Relaxed structures: CsKNa2Te2

The K and Cs atoms of CsKNa2Te2 were arranged in different patterns on the sites that they share. All patterns used one cell of 24 atoms with 8 of these sites, and the atoms and the lattice relaxed.

CsKNa2Te2 (P4mm), relaxed in r2SCAN (VASP):
{"group": "P4mm", "cell": {"a": 5.211, "c": 8.442}, "sites": [["Cs", "1b", 0.5, 0.5, 0.9997], ["K", "1a", 0, 0, 0.6876], ["Na", "2c", 0, 0.5, 0.347], ["Te", "1a", 0, 0, 0.1382], ["Te", "1b", 0.5, 0.5, 0.5557]]}

CsKNa2Te2 (P4mm), relaxed in PBEsol (GPAW):
{"group": "P4mm", "cell": {"a": 5.133, "c": 8.396}, "sites": [["Cs", "1a", 0, 0, 0.9987], ["K", "1b", 0.5, 0.5, 0.6896], ["Na", "2c", 0, 0.5, 0.3468], ["Te", "1a", 0, 0, 0.5601], ["Te", "1b", 0.5, 0.5, 0.1334]]}

CsKNa2Te2 (Pmma), relaxed in r2SCAN (VASP):
{"group": "Pmma", "cell": {"a": 7.342, "b": 7.391, "c": 8.425}, "sites": [["Cs", "2f", 0.25, 0.5, 0.6502], ["K", "2e", 0.25, 0, 0.3431], ["Na", "4g", 0, 0.2476, 0], ["Te", "2e", 0.25, 0, 0.7818], ["Te", "2f", 0.25, 0.5, 0.2007]]}

CsKNa2Te2 (Pmma), relaxed in PBEsol (GPAW):
{"group": "Pmma", "cell": {"a": 7.233, "b": 7.277, "c": 8.382}, "sites": [["Cs", "2f", 0.25, 0.5, 0.6497], ["K", "2e", 0.25, 0, 0.3449], ["Na", "4g", 0, 0.2481, 0], ["Te", "2e", 0.25, 0, 0.7781], ["Te", "2f", 0.25, 0.5, 0.2061]]}

CsKNa2Te2 (P21/m), relaxed in r2SCAN (VASP):
{"group": "P2_1/m", "cell": {"a": 9.882, "b": 5.189, "c": 9.942, "beta": 116.74}, "sites": [["Cs", "2e", 0.1998, 0.75, 0.0495], ["K", "2e", 0.2981, 0.25, 0.4589], ["Na", "2e", 0.1237, 0.75, 0.6241], ["Na", "2e", 0.3727, 0.25, 0.8725], ["Te", "2e", 0.0152, 0.25, 0.7212], ["Te", "2e", 0.4771, 0.75, 0.7621]]}

CsKNa2Te2 (P21/m), relaxed in PBEsol (GPAW):
{"group": "P2_1/m", "cell": {"a": 9.818, "b": 5.117, "c": 9.859, "beta": 117.24}, "sites": [["Cs", "2e", 0.2001, 0.75, 0.0503], ["K", "2e", 0.2989, 0.25, 0.4576], ["Na", "2e", 0.1234, 0.75, 0.6242], ["Na", "2e", 0.3733, 0.25, 0.8731], ["Te", "2e", 0.0135, 0.25, 0.7243], ["Te", "2e", 0.4789, 0.75, 0.7604]]}

CsKNa2Te2 (I-4m2), relaxed in PBEsol (GPAW):
{"group": "I-4m2", "cell": {"a": 10.241, "c": 16.8}, "sites": [["Cs", "8i", 0, 0.249, 0.1751], ["K", "8i", 0, 0.2531, 0.6705], ["Na", "2a", 0, 0, 0], ["Na", "2b", 0, 0, 0.5], ["Na", "4f", 0, 0.5, 0.0004], ["Na", "8g", 0.2486, 0.2486, 0.5], ["Te", "8i", 0, 0.2446, 0.3947], ["Te", "8i", 0, 0.2559, 0.8907]]}
